Relaxed structures: Ga2SeS

Biaxial strain was applied to Ga2SeS in the (0001) plane. Positive strain is tensile. Indices refer to the conventional cell of the ordered crystal (R3m). The atoms and the rest of the lattice relaxed, so that the only stress is the imposed one.

Ga2SeS (R3m), relaxed in rev-vdW-DF2 (Quantum ESPRESSO):
{"group": "R3m", "cell": {"a": 3.698, "c": 23.556}, "sites": [["Ga", "3a", 0, 0, 0.0537], ["Ga", "3a", 0, 0, 0.9499], ["S", "3a", 0, 0, 0.765], ["Se", "3a", 0, 0, 0.5654]]}

Ga2SeS (R3m), -1% biaxial strain in the (0001) plane, relaxed in r2SCAN+D3(BJ) (VASP):
{"group": "R3m", "cell": {"a": 3.629, "c": 23.767}, "sites": [["Ga", "3a", 0, 0, 0.053], ["Ga", "3a", 0, 0, 0.9508], ["S", "3a", 0, 0, 0.7638], ["Se", "3a", 0, 0, 0.5665]]}

Ga2SeS (R3m), +1% biaxial strain in the (0001) plane, relaxed in r2SCAN+D3(BJ) (VASP):
{"group": "R3m", "cell": {"a": 3.702, "c": 23.468}, "sites": [["Ga", "3a", 0, 0, 0.0537], ["Ga", "3a", 0, 0, 0.9501], ["S", "3a", 0, 0, 0.7636], ["Se", "3a", 0, 0, 0.5666]]}

Ga2SeS (R3m), +2% biaxial strain in the (0001) plane, relaxed in r2SCAN+D3(BJ) (VASP):
{"group": "R3m", "cell": {"a": 3.739, "c": 23.303}, "sites": [["Ga", "3a", 0, 0, 0.0503], ["Ga", "3a", 0, 0, 0.9459], ["S", "3a", 0, 0, 0.2364], ["Se", "3a", 0, 0, 0.4334]]}
